Relaxed structures: BaSi2

A uniaxial stress strained BaSi2 along [11-20]. Positive strain is tensile. The atoms and the rest of the lattice relaxed, so that the only stress is the imposed one.

BaSi2 (P6/mmm), relaxed in AM05 (Quantum ESPRESSO):
{"group": "P6/mmm", "cell": {"a": 4.098, "c": 5.013}, "sites": [["Ba", "1a", 0, 0, 0], ["Si", "2d", "1/3", "2/3", 0.5]]}

BaSi2 (P6/mmm), relaxed in BEEF-vdW (VASP):
{"group": "P6/mmm", "cell": {"a": 4.138, "c": 5.08}, "sites": [["Ba", "1a", 0, 0, 0], ["Si", "2d", "1/3", "2/3", 0.5]]}

BaSi2 (P6/mmm), relaxed in revTPSS (VASP):
{"group": "P6/mmm", "cell": {"a": 4.099, "c": 5.032}, "sites": [["Ba", "1a", 0, 0, 0], ["Si", "2d", "1/3", "2/3", 0.5]]}

BaSi2 (P6/mmm), relaxed in LDA (SIESTA):
{"group": "P6/mmm", "cell": {"a": 4.089, "c": 4.933}, "sites": [["Ba", "1a", 0, 0, 0], ["Si", "2d", "1/3", "2/3", 0.5]]}

BaSi2 (P6/mmm), -1% uniaxial strain along [11-20], relaxed in r2SCAN (our DFT code):
{"group": "Cmmm", "cell": {"a": 4.077, "b": 7.192, "c": 5.118}, "sites": [["Ba", "2a", 0, 0, 0], ["Si", "4j", 0, 0.3346, 0.5]]}

BaSi2 (P6/mmm), -1% uniaxial strain along [11-20], relaxed in PBEsol (our DFT code):
{"group": "Cmmm", "cell": {"a": 4.05, "b": 7.136, "c": 5.0}, "sites": [["Ba", "2a", 0, 0, 0], ["Si", "4j", 0, 0.3345, 0.5]]}

BaSi2 (P6/mmm), -1% uniaxial strain along [11-20], relaxed in AM05 (Quantum ESPRESSO):
{"group": "Cmmm", "cell": {"a": 4.057, "b": 7.15, "c": 5.017}, "sites": [["Ba", "2a", 0, 0, 0], ["Si", "4j", 0, 0.3345, 0.5]]}

BaSi2 (P6/mmm), -1% uniaxial strain along [11-20], relaxed in BEEF-vdW (VASP):
{"group": "Cmmm", "cell": {"a": 4.096, "b": 7.314, "c": 5.061}, "sites": [["Ba", "2a", 0, 0, 0], ["Si", "4j", 0, 0.3351, 0.5]]}

BaSi2 (P6/mmm), -1% uniaxial strain along [11-20], relaxed in revTPSS (VASP):
{"group": "Cmmm", "cell": {"a": 4.058, "b": 7.15, "c": 5.037}, "sites": [["Ba", "2a", 0, 0, 0], ["Si", "4j", 0, 0.3345, 0.5]]}

BaSi2 (P6/mmm), -1% uniaxial strain along [11-20], relaxed in HSE06 (our DFT code):
{"group": "Cmmm", "cell": {"a": 4.064, "b": 7.174, "c": 5.103}, "sites": [["Ba", "2a", 0, 0, 0], ["Si", "4j", 0, 0.3347, 0.5]]}

BaSi2 (P6/mmm), -1% uniaxial strain along [11-20], relaxed in LDA (SIESTA):
{"group": "Cmmm", "cell": {"a": 4.048, "b": 7.151, "c": 4.934}, "sites": [["Ba", "2a", 0, 0, 0], ["Si", "4j", 0, 0.3346, 0.5]]}

BaSi2 (P6/mmm), -0.5% uniaxial strain along [11-20], relaxed in r2SCAN (our DFT code):
{"group": "Cmmm", "cell": {"a": 4.097, "b": 7.161, "c": 5.117}, "sites": [["Ba", "2a", 0, 0, 0], ["Si", "4j", 0, 0.334, 0.5]]}

BaSi2 (P6/mmm), -0.5% uniaxial strain along [11-20], relaxed in PBEsol (our DFT code):
{"group": "Cmmm", "cell": {"a": 4.071, "b": 7.111, "c": 4.997}, "sites": [["Ba", "2a", 0, 0, 0], ["Si", "4j", 0, 0.3339, 0.5]]}

BaSi2 (P6/mmm), -0.5% uniaxial strain along [11-20], relaxed in AM05 (Quantum ESPRESSO):
{"group": "Cmmm", "cell": {"a": 4.078, "b": 7.125, "c": 5.015}, "sites": [["Ba", "2a", 0, 0, 0], ["Si", "4j", 0, 0.3339, 0.5]]}

BaSi2 (P6/mmm), -0.5% uniaxial strain along [11-20], relaxed in BEEF-vdW (VASP):
{"group": "Cmmm", "cell": {"a": 4.117, "b": 7.293, "c": 5.056}, "sites": [["Ba", "2a", 0, 0, 0], ["Si", "4j", 0, 0.3347, 0.5]]}

BaSi2 (P6/mmm), -0.5% uniaxial strain along [11-20], relaxed in revTPSS (VASP):
{"group": "Cmmm", "cell": {"a": 4.078, "b": 7.126, "c": 5.033}, "sites": [["Ba", "2a", 0, 0, 0], ["Si", "4j", 0, 0.3339, 0.5]]}

BaSi2 (P6/mmm), -0.5% uniaxial strain along [11-20], relaxed in HSE06 (our DFT code):
{"group": "Cmmm", "cell": {"a": 4.085, "b": 7.149, "c": 5.101}, "sites": [["Ba", "2a", 0, 0, 0], ["Si", "4j", 0, 0.3342, 0.5]]}

BaSi2 (P6/mmm), -0.5% uniaxial strain along [11-20], relaxed in LDA (SIESTA):
{"group": "Cmmm", "cell": {"a": 4.068, "b": 7.118, "c": 4.933}, "sites": [["Ba", "2a", 0, 0, 0], ["Si", "4j", 0, 0.334, 0.5]]}

BaSi2 (P6/mmm), +0.5% uniaxial strain along [11-20], relaxed in r2SCAN (our DFT code):
{"group": "Cmmm", "cell": {"a": 4.139, "b": 7.103, "c": 5.115}, "sites": [["Ba", "2a", 0, 0, 0], ["Si", "4j", 0, 0.3326, 0.5]]}

BaSi2 (P6/mmm), +0.5% uniaxial strain along [11-20], relaxed in PBEsol (our DFT code):
{"group": "Cmmm", "cell": {"a": 4.112, "b": 7.061, "c": 4.992}, "sites": [["Ba", "2a", 0, 0, 0], ["Si", "4j", 0, 0.3327, 0.5]]}

BaSi2 (P6/mmm), +0.5% uniaxial strain along [11-20], relaxed in AM05 (Quantum ESPRESSO):
{"group": "Cmmm", "cell": {"a": 4.119, "b": 7.075, "c": 5.01}, "sites": [["Ba", "2a", 0, 0, 0], ["Si", "4j", 0, 0.3327, 0.5]]}

BaSi2 (P6/mmm), +0.5% uniaxial strain along [11-20], relaxed in BEEF-vdW (VASP):
{"group": "Cmmm", "cell": {"a": 4.158, "b": 7.121, "c": 5.083}, "sites": [["Ba", "2a", 0, 0, 0], ["Si", "4j", 0, 0.3324, 0.5]]}

BaSi2 (P6/mmm), +0.5% uniaxial strain along [11-20], relaxed in revTPSS (VASP):
{"group": "Cmmm", "cell": {"a": 4.119, "b": 7.073, "c": 5.029}, "sites": [["Ba", "2a", 0, 0, 0], ["Si", "4j", 0, 0.3327, 0.5]]}

BaSi2 (P6/mmm), +0.5% uniaxial strain along [11-20], relaxed in HSE06 (our DFT code):
{"group": "Cmmm", "cell": {"a": 4.126, "b": 7.065, "c": 5.103}, "sites": [["Ba", "2a", 0, 0, 0], ["Si", "4j", 0, 0.3324, 0.5]]}

BaSi2 (P6/mmm), +0.5% uniaxial strain along [11-20], relaxed in LDA (SIESTA):
{"group": "Cmmm", "cell": {"a": 4.109, "b": 7.054, "c": 4.931}, "sites": [["Ba", "2a", 0, 0, 0], ["Si", "4j", 0, 0.3327, 0.5]]}

BaSi2 (P6/mmm), +1% uniaxial strain along [11-20], relaxed in r2SCAN (our DFT code):
{"group": "Cmmm", "cell": {"a": 4.159, "b": 7.079, "c": 5.112}, "sites": [["Ba", "2a", 0, 0, 0], ["Si", "4j", 0, 0.3319, 0.5]]}

BaSi2 (P6/mmm), +1% uniaxial strain along [11-20], relaxed in PBEsol (our DFT code):
{"group": "Cmmm", "cell": {"a": 4.132, "b": 7.039, "c": 4.989}, "sites": [["Ba", "2a", 0, 0, 0], ["Si", "4j", 0, 0.3321, 0.5]]}

BaSi2 (P6/mmm), +1% uniaxial strain along [11-20], relaxed in AM05 (Quantum ESPRESSO):
{"group": "Cmmm", "cell": {"a": 4.139, "b": 7.054, "c": 5.006}, "sites": [["Ba", "2a", 0, 0, 0], ["Si", "4j", 0, 0.3322, 0.5]]}

BaSi2 (P6/mmm), +1% uniaxial strain along [11-20], relaxed in BEEF-vdW (VASP):
{"group": "Cmmm", "cell": {"a": 4.179, "b": 7.1, "c": 5.079}, "sites": [["Ba", "2a", 0, 0, 0], ["Si", "4j", 0, 0.3318, 0.5]]}

BaSi2 (P6/mmm), +1% uniaxial strain along [11-20], relaxed in revTPSS (VASP):
{"group": "Cmmm", "cell": {"a": 4.14, "b": 7.051, "c": 5.027}, "sites": [["Ba", "2a", 0, 0, 0], ["Si", "4j", 0, 0.3321, 0.5]]}

BaSi2 (P6/mmm), +1% uniaxial strain along [11-20], relaxed in HSE06 (our DFT code):
{"group": "Cmmm", "cell": {"a": 4.146, "b": 7.04, "c": 5.101}, "sites": [["Ba", "2a", 0, 0, 0], ["Si", "4j", 0, 0.3317, 0.5]]}

BaSi2 (P6/mmm), +1% uniaxial strain along [11-20], relaxed in LDA (SIESTA):
{"group": "Cmmm", "cell": {"a": 4.13, "b": 7.033, "c": 4.927}, "sites": [["Ba", "2a", 0, 0, 0], ["Si", "4j", 0, 0.3321, 0.5]]}

BaSi2 (P6/mmm), +1% uniaxial strain along [11-20], other dimensions held, relaxed in r2SCAN (our DFT code):
{"group": "Cmmm", "cell": {"a": 4.159, "b": 7.133, "c": 5.116}, "sites": [["Ba", "2a", 0, 0, 0], ["Si", "4j", 0, 0.3325, 0.5]]}

BaSi2 (P6/mmm), +1% uniaxial strain along [11-20], other dimensions held, relaxed in PBEsol (our DFT code):
{"group": "Cmmm", "cell": {"a": 4.132, "b": 7.086, "c": 4.995}, "sites": [["Ba", "2a", 0, 0, 0], ["Si", "4j", 0, 0.3326, 0.5]]}

BaSi2 (P6/mmm), +1% uniaxial strain along [11-20], other dimensions held, relaxed in AM05 (Quantum ESPRESSO):
{"group": "Cmmm", "cell": {"a": 4.139, "b": 7.099, "c": 5.013}, "sites": [["Ba", "2a", 0, 0, 0], ["Si", "4j", 0, 0.3326, 0.5]]}

BaSi2 (P6/mmm), +1% uniaxial strain along [11-20], other dimensions held, relaxed in BEEF-vdW (VASP):
{"group": "Cmmm", "cell": {"a": 4.179, "b": 7.167, "c": 5.079}, "sites": [["Ba", "2a", 0, 0, 0], ["Si", "4j", 0, 0.3325, 0.5]]}

BaSi2 (P6/mmm), +1% uniaxial strain along [11-20], other dimensions held, relaxed in revTPSS (VASP):
{"group": "Cmmm", "cell": {"a": 4.14, "b": 7.099, "c": 5.031}, "sites": [["Ba", "2a", 0, 0, 0], ["Si", "4j", 0, 0.3326, 0.5]]}

BaSi2 (P6/mmm), +1% uniaxial strain along [11-20], other dimensions held, relaxed in HSE06 (our DFT code):
{"group": "Cmmm", "cell": {"a": 4.146, "b": 7.11, "c": 5.102}, "sites": [["Ba", "2a", 0, 0, 0], ["Si", "4j", 0, 0.3325, 0.5]]}

BaSi2 (P6/mmm), +1% uniaxial strain along [11-20], other dimensions held, relaxed in LDA (SIESTA):
{"group": "Cmmm", "cell": {"a": 4.13, "b": 7.082, "c": 4.933}, "sites": [["Ba", "2a", 0, 0, 0], ["Si", "4j", 0, 0.3326, 0.5]]}
